Computed properties of BaTeBr (Immm)

This crystal was modelled from BaSBr (Immm) by replacing S by Te.

Method
VASP relaxed the cell in HSE06, with PBE PAW potentials (Br, Te_GW, Ba_sv_GW), a 520 eV cutoff, Gaussian smearing of 0.02 eV, 25% exact exchange screened at 0.2 1/Å, and energies, forces and stresses corrected to twice the k-points along each axis by r2SCAN's change. A copy was also relaxed with r2SCAN (VASP) and the machine-learned potential PET-OMAD-S.

Computing times, on virtual CPUs of a shared AMD EPYC server
Method | k-points | One run
HSE06 (VASP) | 4×4×4 | 9.8 min on 16 CPUs
r2SCAN (VASP) | 6×6×6 | 5.8 min on 2 CPUs
r2SCAN+D4 (VASP) | 6×6×6 | 6.1 min on 2 CPUs
MS1 (VASP) | 6×6×6 | 2.6 min on 4 CPUs
PET-OMAD-S | n/a | under 1 s on 1 CPU
One run is the wall time to compute the 6-atom cell from scratch, at fixed geometry with those k-points, plus any analysis of its bands, orbitals and charges, which differs between methods. Semilocal runs correct the energies, forces and stresses of HSE06 (VASP) for a coarse k-mesh, and a single run's time leaves them out.

A machine-learned potential finds that this structure, once disturbed, distorts and gains at least 5 meV per atom. Spin-orbit coupling is left out of the properties listed below, though the crystal holds Te. The formation energy's elemental references include the Br2 molecule. The HSE06 k-mesh is coarse, which can put its gap about 0.05 eV off.

Properties
Method | Band gap (eV) | Formation energy (eV/atom) | Volume per atom (Å³) | Highest TO phonon at Γ (cm⁻¹)
HSE06 | 1.14 | −1.942 | 40.02 | n/a
r2SCAN | 0.65 | −2.040 | 40.06 | n/a
PET-OMAD-S | n/a | −1.754 | 36.81 | 123

In HSE06 the gap is indirect; the valence edge is mainly Te p; the conduction edge is mainly Te p. PBEsol in the program GPAW disagrees on the band gap, giving 0.14 eV. LDA in the program Quantum ESPRESSO disagrees on the band gap, giving 0.29 eV.

Stability
At 0 K, PBEsol in the program GPAW finds a vibration that is very soft or unstable.

Structure
The crystal is orthorhombic, Immm (No. 71), with a = 4.857 Å, b = 6.244 Å, c = 15.838 Å. Its sites are Te 4g (0, 0.277, 0); Br 4j (1/2, 0, 0.2191); Ba 4i (0, 0, 0.3581). Ba has 4 Br at 3.28 to 3.35 and 4 Te at 3.59 Å.